Relaxed structures: Ge2Ga2Se5

In Ge2Ga2Se5, every Ga atom was replaced by Sc or Sb. Each began in the structure of Ge2Ga2Se5, and the atoms and the lattice relaxed within its symmetry.

Ge2Sb2Se5 (P-3m1), relaxed in rev-vdW-DF2 (Quantum ESPRESSO):
{"group": "P-3m1", "cell": {"a": 4.027, "c": 16.113}, "sites": [["Ge", "2d", "1/3", "2/3", 0.8993], ["Sb", "2c", 0, 0, 0.3187], ["Se", "1a", 0, 0, 0], ["Se", "2d", "1/3", "2/3", 0.1993], ["Se", "2d", "1/3", "2/3", 0.5838]]}

Ge2Sc2Se5 (P-3m1), held on the lattice of Ge2Ga2Se5, relaxed in rev-vdW-DF2 (Quantum ESPRESSO):
{"group": "P-3m1", "cell": {"a": 3.837, "c": 15.677}, "sites": [["Ge", "2d", "1/3", "2/3", 0.8956], ["Sc", "2c", 0, 0, 0.3234], ["Se", "1a", 0, 0, 0], ["Se", "2d", "1/3", "2/3", 0.2112], ["Se", "2d", "1/3", "2/3", 0.591]]}
